Relaxed structures: BPO4

In BPO4, every B atom was replaced by Al or Ga. Each began in the structure of BPO4, and the atoms and the lattice relaxed within its symmetry.

AlPO4 (I-4), relaxed in LDA (Quantum ESPRESSO):
{"group": "I-4", "cell": {"a": 4.936, "c": 7.347}, "sites": [["Al", "2d", 0, 0.5, 0.75], ["O", "8g", 0.1091, 0.7699, 0.882], ["P", "2a", 0, 0, 0]]}

GaPO4 (I-4), relaxed in r2SCAN (our DFT code):
{"group": "I-4", "cell": {"a": 4.906, "c": 7.413}, "sites": [["Ga", "2d", 0, 0.5, 0.75], ["O", "8g", 0.1364, 0.7793, 0.8844], ["P", "2a", 0, 0, 0]]}

GaPO4 (I-4), relaxed in LDA (Quantum ESPRESSO):
{"group": "I-4", "cell": {"a": 4.816, "c": 7.363}, "sites": [["Ga", "2d", 0, 0.5, 0.75], ["O", "8g", 0.1465, 0.7794, 0.8842], ["P", "2a", 0, 0, 0]]}
